Co9B2CSn3 (P-3m1)

Co9B2CSn3 was built from Co3BSn (Pm-3m) by replacing 33.3% of the B by C in an ordered pattern.

VASP relaxed the cell in r2SCAN, with PBE PAW potentials (B, C, Co, Sn_d), a 520 eV cutoff, Gaussian smearing of 0.1 eV. A copy was also relaxed with PBEsol (VASP) and the machine-learned potential PET-OMat-S.

Computing times, on virtual CPUs of a shared AMD EPYC server
Method | k-points | One run
r2SCAN (VASP) | 7×7×5 | not given
r2SCAN (GPAW) | 7×7×5 | 6.7 min on 8 CPUs
PBEsol (VASP) | 7×7×5 | not given
r2SCAN-L (VASP) | 7×7×5 | not given
PET-OMat-S | n/a | under 1 s on 1 CPU
One run is the wall time to compute the 15-atom cell from scratch, at fixed geometry with those k-points, plus any analysis of its bands, orbitals and charges, which differs between methods.

The properties listed below are for a state with no moment on Co. The formation energy's elemental references include diamond-cubic C. The density of states is a broadened average over interpolated bands, and can be 20% or more from the value at the Fermi level itself. A review of the runs doubts the formation energy from r2SCAN (VASP), as a missing or small moment may come from starting with too little spin, or none.

Property | r2SCAN | PBEsol | PET-OMat-S
Formation energy (eV/atom) | 0.064 | −0.159 | −0.093
Volume per atom (Å³) | 11.17 | 11.05 | 11.49
Bulk modulus (GPa) | n/a | n/a | 194
Density of states within 0.4 eV of E_F (states/eV per atom) | 0.78 | 0.80 | n/a

It has no band gap in r2SCAN, and the states at the Fermi level are mainly Co d.

At 0 K, PET-OMat-S finds no imaginary vibration in a supercell of 60 atoms. In r2SCAN it is unstable against its elements.

The crystal is trigonal (P-3m1). Its primitive cell in POSCAR format:
Co9B2CSn3
1.0
3.8212 2.702 -2.702
3.8212 2.702 2.702
3.8235 -5.4073 0
C B Co Sn
1 2 9 3
Direct
0.3333 0.3333 0.8333
0.6667 0.6667 0.164
0 0 0.5026
0.0054 0.4973 0.9958
0.3333 0.8333 0.3333
0.6613 0.1694 0.6709
0.4973 0.0054 0.9958
0.8333 0.3333 0.3333
0.1694 0.6613 0.6709
0.1694 0.1694 0.6709
0.4973 0.4973 0.9958
0.8333 0.8333 0.3333
0 0 0.0035
0.3333 0.3333 0.3333
0.6667 0.6667 0.6632